Computed properties of RbKLi2Se2 (P4mm)

This crystal was built from RbKLi2S2 (P4mm) by replacing S by Se.

The geometry is from r2SCAN (VASP, 520 eV cutoff) under symmetry constraints. Single-point runs followed with the hybrid HSE06 (VASP).

Computing times, on virtual CPUs of a shared Intel Xeon server
Method | k-points | One run
r2SCAN (VASP) | 6×6×4 | not given
r2SCAN+D3(BJ) (GPAW) | 6×6×4 | 80 s on 2 CPUs
HSE06 (VASP) | 3×3×2 | not given
DD-r2SCANH (VASP) | 3×3×2 | not given
One run is the wall time to compute the 6-atom cell from scratch, at fixed geometry with those k-points, plus any analysis of its bands, orbitals and charges, which differs between methods. One run of DD-r2SCANH (VASP) leaves out the run for its permittivity.

A mobility here is the drift mobility that phonons alone allow, with no impurities, defects or alloy disorder; a Hall mobility can be 0.6 to 2 times that. It is from the Boltzmann equation at the r2SCAN geometry, with bands fitted to a separate HSE06 run and spin–orbit coupling added. The phonons and couplings are PBEsol's, as the program for them takes no meta-GGA. The phonons are adjusted to match the speeds of sound and zone-centre vibrations of r2SCAN (VASP), and PBEsol's permittivity is lowered by a rule tuned to measured ones. In tests with r2SCAN the mobility was 0.7 to 1.2 times the highest measured one for the purest crystals (Si, Ge, GaAs and InP). Across 33 crystals this ratio was typically 1.3, as it was with PBEsol, and between 0.8 and 5 in four cases out of five. A change of under about 10% can be numerical.

Property | r2SCAN | HSE06
Band gap (eV) | 3.07 | 3.39
Formation energy (eV/atom) | −1.406 | n/a
Volume per atom (Å³) | 25.49 | n/a
Electron mobility at 300 K (mean over directions), in cm²/(V s) | 77.2 | n/a

In r2SCAN the valence edge is mainly Se p. GAM in the program VASP disagrees on the formation energy, giving −0.962 eV/atom. The hybrid DD-r2SCANH in the program VASP disagrees on the band gap, giving 4.35 eV.

At 0 K, r2SCAN finds no imaginary vibration at the zone centre.

The crystal is tetragonal (P4mm). Its primitive cell in JSON:
{"lattice_angstrom": [[4.5482, 0.0, 0.0], [0.0, 4.5482, 0.0], [0.0, 0.0, 7.3947]], "species": ["Li", "Li", "Se", "Se", "K", "Rb"], "fractional": [[0.5, 0.0, 0.6518], [0.0, 0.5, 0.6518], [0.0, 0.0, 0.465], [0.5, 0.5, 0.8347], [0.5, 0.5, 0.3213], [0.0, 0.0, 0.9973]]}